Relaxed structures: GaAl5As6

In GaAl5As6, every As atom was replaced by P or Sb. Each began in the structure of GaAl5As6, and the atoms and the lattice relaxed within its symmetry.

GaAl5As6 (Pmm2), relaxed in PBEsol (VASP):
{"group": "Pmm2", "cell": {"a": 4.019, "b": 12.057, "c": 5.668}, "sites": [["Al", "1d", 0.5, 0.5, 0.4998], ["Al", "2g", 0, 0.3331, 0.9998], ["Al", "2h", 0.5, 0.1664, 0.5001], ["As", "1b", 0, 0.5, 0.2498], ["As", "1c", 0.5, 0, 0.7505], ["As", "2g", 0, 0.1664, 0.2502], ["As", "2h", 0.5, 0.3333, 0.7497], ["Ga", "1a", 0, 0, 0.0002]]}

GaAl5P6 (Pmm2), relaxed in PBEsol (VASP):
{"group": "Pmm2", "cell": {"a": 3.868, "b": 11.603, "c": 5.459}, "sites": [["Al", "1d", 0.5, 0.5, 0.5], ["Al", "2g", 0, 0.333, 0], ["Al", "2h", 0.5, 0.1662, 0.5], ["Ga", "1a", 0, 0, 0.9998], ["P", "1b", 0, 0.5, 0.2498], ["P", "1c", 0.5, 0, 0.751], ["P", "2g", 0, 0.1661, 0.25], ["P", "2h", 0.5, 0.3331, 0.7497]]}

GaAl5Sb6 (Pmm2), relaxed in PBEsol (VASP):
{"group": "Pmm2", "cell": {"a": 4.361, "b": 13.083, "c": 6.146}, "sites": [["Al", "1d", 0.5, 0.5, 0.4997], ["Al", "2g", 0, 0.3327, 0.9998], ["Al", "2h", 0.5, 0.1658, 0.5002], ["Ga", "1a", 0, 0, 0.0003], ["Sb", "1b", 0, 0.5, 0.2493], ["Sb", "1c", 0.5, 0, 0.7531], ["Sb", "2g", 0, 0.1655, 0.2495], ["Sb", "2h", 0.5, 0.3331, 0.7493]]}

GaAl5P6 (Pmm2), held on the lattice of GaAl5As6, relaxed in PBEsol (VASP):
{"group": "Pmm2", "cell": {"a": 4.019, "b": 12.063, "c": 5.666}, "sites": [["Al", "1d", 0.5, 0.5, 0.5], ["Al", "2g", 0, 0.3331, 0.9999], ["Al", "2h", 0.5, 0.1664, 0.5], ["Ga", "1a", 0, 0, 0.0002], ["P", "1b", 0, 0.5, 0.2499], ["P", "1c", 0.5, 0, 0.75], ["P", "2g", 0, 0.1665, 0.2503], ["P", "2h", 0.5, 0.3333, 0.7498]]}
